Tetragonal NiCu6Zn from first principles

The starting structure is a calculated one from the Alexandria database (agm005729789).

Method
We optimised the atoms and lattice with plane-wave r2SCAN in our DFT code, keeping the symmetry. We then ran the hybrid HSE06 (our DFT code) on the result. For comparison we relaxed it with PBEsol (our DFT code).

Computing times, on virtual CPUs of a shared AMD EPYC server
Method | k-points | One run
r2SCAN (our DFT code) | 8×8×11 | 44 s on 1 CPU
PBEsol (our DFT code) | 8×8×11 | 39 s on 1 CPU
TPSS (VASP) | 8×8×11 | not given
HSE06 (our DFT code) | 7×7×9 | 64 s on 8 CPUs
One run is the wall time to compute the 8-atom cell from scratch, at fixed geometry with those k-points, plus any analysis of its bands, orbitals and charges, which differs between methods.

The properties listed below are for a state with no moment on Ni. The resistivity is only the part that phonons cause in a perfect, ordered crystal, by the Boltzmann equation with harmonic phonons and no thermal expansion. In tests, half of 74 compounds measured 1.1 to 2 times r2SCAN's value, or 1.2 to 2.1 times PBEsol's, in part from their defects. A quarter measured more, carbides often several times as much, and a few about a third less than was computed. The mean over directions is the inverse of the mean conductivity, and is near a polycrystal's value. HSE06 tends to make a metal's bands too wide and its moments too large, so a GGA is often nearer to measurement. The density of states is a broadened average over interpolated bands, and can be 20% or more from the value at the Fermi level itself.

Structure
The crystal is tetragonal, P4/mmm (No. 123), with a = 5.082 Å, c = 3.564 Å. Its sites are Ni 1a (0, 0, 0); Cu 2f (0, 1/2, 0), 4k (0.246, 0.246, 1/2); Zn 1c (1/2, 1/2, 0).

Properties
Property | Method and value
Formation energy (eV/atom) | r2SCAN gives −0.026, PBEsol gives −0.035
Volume per atom (Å³) | r2SCAN gives 11.51, PBEsol gives 11.39
Resistivity from phonons at 300 K (mean over directions), in μΩ cm | r2SCAN gives 4.06, PBEsol gives 3.92
Bulk modulus (GPa) | PBEsol gives 168
Density of states at E_F (states/eV per atom) | r2SCAN gives 0.34, HSE06 gives 0.26, PBEsol gives 0.35
Shear modulus (GPa) | PBEsol gives 61

It has no band gap in r2SCAN. It has none in HSE06 either.

Stability
At 0 K, r2SCAN finds no imaginary vibration in a supercell of 128 atoms.